Monoclinic In3AlP3Sb from first principles

This crystal was built from Ga3AlP3Sb (Cm; itself made from GaP by substitution) by replacing Ga by In.

How was it computed?
Structure relaxed by HSE06 in our DFT code. Relaxed separately: r2SCAN (our DFT code) and the machine-learned potential SevenNet-l3i5.

Computing times, on virtual CPUs of a shared AMD EPYC server
Method | k-points | One run
HSE06 (our DFT code) | 5×5×3 | 77 s on 2 CPUs
r2SCAN (our DFT code) | 7×7×4 | 1.9 min on 1 CPU
r2SCAN+D3(BJ) (GPAW) | 7×7×4 | not given
DD-r2SCANH (our DFT code) | 4×4×2 | 1.8 min on 1 CPU
SevenNet-l3i5 | n/a | under 1 s on 1 CPU
One run is the wall time to compute the 8-atom cell from scratch, at fixed geometry with those k-points, plus any analysis of its bands, orbitals and charges, which differs between methods. One run of DD-r2SCANH (our DFT code) leaves out the run for its permittivity. Semilocal runs correct the energies, forces and stresses of HSE06 (our DFT code) for a coarse k-mesh, and a single run's time leaves them out.

Spin-orbit coupling is left out of the properties listed below, though the crystal holds Sb. The formation energy's elemental references include orthorhombic P. The HSE06 k-mesh is coarse, which can put its gap about 0.05 eV off.

Where are the atoms?
The crystal is monoclinic (Cm). Its primitive cell in POSCAR format:
In3AlP3Sb
1.0
6.9594 -2.0994 0.0063
6.9594 2.0994 0.0063
-1.2589 0 7.1941
Al P In Sb
1 3 3 1
Direct
0.5026 0.5026 0.5006
0.6768 0.6768 0.5604
0.9477 0.9477 0.3362
0.4364 0.4364 0.7888
0.9863 0.9863 0.9947
0.7614 0.7614 0.281
0.2499 0.2499 0.7256
0.1889 0.1889 0.0628

What is known of its stability?
At 0 K, HSE06 finds no imaginary vibration at the zone centre.

What does the calculation predict?
Property | Method and value
Band gap (eV) | HSE06 gives 0.75, r2SCAN gives 0.47
Formation energy (eV/atom) | HSE06 gives −0.329, r2SCAN gives −0.357, SevenNet-l3i5 gives −0.264
Volume per atom (Å³) | HSE06 gives 26.28, r2SCAN gives 26.36, SevenNet-l3i5 gives 27.13
Bulk modulus (GPa) | SevenNet-l3i5 gives 56

In HSE06 the gap is direct. LDA in the program VASP disagrees on the band gap, giving 0.00 eV. Local-orbital LDA in the program CP2K disagrees on the band gap, giving 0.05 eV. The tight-binding model GFN1-xTB has no result, as it failed a test of convergence.